Crystal record: FeNi4 (C2/m)

The starting structure is that of Ni (Fm-3m), with 1/5 of the Ni replaced by Fe in one ordered arrangement.

PBE: plane-wave DFT (VASP), gave the structure
MACE-MPA-0: machine-learned potential, relaxed for itself

Computing times, on virtual CPUs of a shared server
Method | k-points | One run
PBE (VASP) | 14×14×14 | 4 min on 8 CPUs
MACE-MPA-0 | n/a | under 1 s on 1 CPU
One run is the wall time to compute the 5-atom cell from scratch, at fixed geometry with those k-points, plus any analysis of its bands, orbitals and charges, which differs between methods.

The density of states is a broadened average over interpolated bands, and can be 20% or more from the value at the Fermi level itself. Bulk FeNi4 was computed with parallel spins. At its relaxed geometry under PBE, one antiparallel start ends about 60 meV per magnetic atom higher, and no other order was tried.

The crystal is monoclinic (C2/m). Its primitive cell in fractional coordinates:
a, b, c = 2.491, 4.331, 5.607 Å; α, β, γ = 74.99°, 102.83°, 106.71°
Fe 0.5 0 0
Ni 0.1006 0.7991 0.402
Ni 0.6995 0.5983 0.8006
Ni 0.3005 0.4017 0.1994
Ni 0.8994 0.2009 0.598

Property | PBE | MACE-MPA-0
Formation energy (eV/atom) | −0.032 | −0.034
Spin moment per atom (μB) | 1.02 | n/a
Volume per atom (Å³) | 11.05 | 11.12
Bulk modulus (GPa) | n/a | 196
Density of states at E_F (states/eV per atom) | 1.26 | n/a

It has no band gap in PBE, and the states at the Fermi level are mainly Ni d.

The measured saturation moment per atom is 1.03 μB (quoted by Paradezhenko et al., 2021; on samples of about this composition whose sites are disordered; it includes the orbital moment), while PBE gives 1.02 μB.

At 0 K, MACE-MPA-0 finds no imaginary vibration in a supercell of 80 atoms.